Relaxed structures: WRu3

In WRu3, every W atom was replaced by Nb, Mo or Ir. Each began in the structure of WRu3, and the atoms and the lattice relaxed within its symmetry.

WRu3 (P63/mmc), relaxed in r2SCAN (our DFT code):
{"group": "P6_3/mmc", "cell": {"a": 5.469, "c": 4.338}, "sites": [["Ru", "6h", 0.1667, 0.3334, 0.75], ["W", "2c", "1/3", "2/3", 0.25]]}

WRu3 (P63/mmc), relaxed in WC (GPAW):
{"group": "P6_3/mmc", "cell": {"a": 5.455, "c": 4.33}, "sites": [["Ru", "6h", 0.1664, 0.3329, 0.75], ["W", "2c", "1/3", "2/3", 0.25]]}

WRu3 (P63/mmc), relaxed in r2SCAN+rVV10 (our DFT code):
{"group": "P6_3/mmc", "cell": {"a": 5.454, "c": 4.328}, "sites": [["Ru", "6h", 0.1666, 0.3333, 0.75], ["W", "2c", "1/3", "2/3", 0.25]]}

WRu3 (P63/mmc), relaxed in MS0 (VASP):
{"group": "P6_3/mmc", "cell": {"a": 5.447, "c": 4.332}, "sites": [["Ru", "6h", 0.1664, 0.3328, 0.75], ["W", "2c", "1/3", "2/3", 0.25]]}

WRu3 (P63/mmc), relaxed in HSE06 (our DFT code):
{"group": "P6_3/mmc", "cell": {"a": 5.44, "c": 4.311}, "sites": [["Ru", "6h", 0.1664, 0.3329, 0.75], ["W", "2c", "1/3", "2/3", 0.25]]}

WRu3 (P63/mmc), relaxed in HISS (our DFT code):
{"group": "P6_3/mmc", "cell": {"a": 5.423, "c": 4.292}, "sites": [["Ru", "6h", 0.1666, 0.3332, 0.75], ["W", "2c", "1/3", "2/3", 0.25]]}

NbRu3 (P63/mmc), relaxed in r2SCAN+rVV10 (our DFT code):
{"group": "P6_3/mmc", "cell": {"a": 5.535, "c": 4.345}, "sites": [["Nb", "2c", "1/3", "2/3", 0.25], ["Ru", "6h", 0.1658, 0.3317, 0.75]]}

NbRu3 (P63/mmc), relaxed in MS0 (VASP):
{"group": "P6_3/mmc", "cell": {"a": 5.526, "c": 4.357}, "sites": [["Nb", "2c", "1/3", "2/3", 0.25], ["Ru", "6h", 0.1654, 0.3308, 0.75]]}

NbRu3 (P63/mmc), relaxed in HSE06 (our DFT code):
{"group": "P6_3/mmc", "cell": {"a": 5.529, "c": 4.31}, "sites": [["Nb", "2c", "1/3", "2/3", 0.25], ["Ru", "6h", 0.1663, 0.3325, 0.75]]}

NbRu3 (P63/mmc), relaxed in HISS (our DFT code):
{"group": "P6_3/mmc", "cell": {"a": 5.512, "c": 4.295}, "sites": [["Nb", "2c", "1/3", "2/3", 0.25], ["Ru", "6h", 0.1664, 0.3327, 0.75]]}

MoRu3 (P63/mmc), relaxed in r2SCAN+rVV10 (our DFT code):
{"group": "P6_3/mmc", "cell": {"a": 5.447, "c": 4.317}, "sites": [["Mo", "2c", "1/3", "2/3", 0.25], ["Ru", "6h", 0.1666, 0.3331, 0.75]]}

MoRu3 (P63/mmc), relaxed in HISS (our DFT code):
{"group": "P6_3/mmc", "cell": {"a": 5.408, "c": 4.276}, "sites": [["Mo", "2c", "1/3", "2/3", 0.25], ["Ru", "6h", 0.1667, 0.3333, 0.75]]}

IrRu3 (P63/mmc), relaxed in WC (GPAW):
{"group": "P6_3/mmc", "cell": {"a": 5.41, "c": 4.28}, "sites": [["Ir", "2c", "1/3", "2/3", 0.25], ["Ru", "6h", 0.1657, 0.3315, 0.75]]}

IrRu3 (P63/mmc), relaxed in MS0 (VASP):
{"group": "P6_3/mmc", "cell": {"a": 5.394, "c": 4.27}, "sites": [["Ir", "2c", "1/3", "2/3", 0.25], ["Ru", "6h", 0.1662, 0.3324, 0.75]]}

NbRu3 (P63/mmc), held on the lattice of WRu3, relaxed in r2SCAN (our DFT code):
{"group": "P6_3/mmc", "cell": {"a": 5.469, "c": 4.338}, "sites": [["Nb", "2c", "1/3", "2/3", 0.25], ["Ru", "6h", 0.1658, 0.3316, 0.75]]}

NbRu3 (P63/mmc), held on the lattice of WRu3, relaxed in PBEsol (our DFT code):
{"group": "P6_3/mmc", "cell": {"a": 5.445, "c": 4.324}, "sites": [["Nb", "2c", "1/3", "2/3", 0.25], ["Ru", "6h", 0.1657, 0.3313, 0.75]]}

NbRu3 (P63/mmc), held on the lattice of WRu3, relaxed in r2SCAN+rVV10 (our DFT code):
{"group": "P6_3/mmc", "cell": {"a": 5.455, "c": 4.328}, "sites": [["Nb", "2c", "1/3", "2/3", 0.25], ["Ru", "6h", 0.1658, 0.3315, 0.75]]}

NbRu3 (P63/mmc), held on the lattice of WRu3, relaxed in MS0 (VASP):
{"group": "P6_3/mmc", "cell": {"a": 5.447, "c": 4.331}, "sites": [["Nb", "2c", "1/3", "2/3", 0.25], ["Ru", "6h", 0.1654, 0.3308, 0.75]]}

NbRu3 (P63/mmc), held on the lattice of WRu3, relaxed in HSE06 (our DFT code):
{"group": "P6_3/mmc", "cell": {"a": 5.44, "c": 4.312}, "sites": [["Nb", "2c", "1/3", "2/3", 0.25], ["Ru", "6h", 0.1661, 0.3322, 0.75]]}

NbRu3 (P63/mmc), held on the lattice of WRu3, relaxed in HISS (our DFT code):
{"group": "P6_3/mmc", "cell": {"a": 5.422, "c": 4.292}, "sites": [["Nb", "2c", "1/3", "2/3", 0.25], ["Ru", "6h", 0.1662, 0.3324, 0.75]]}
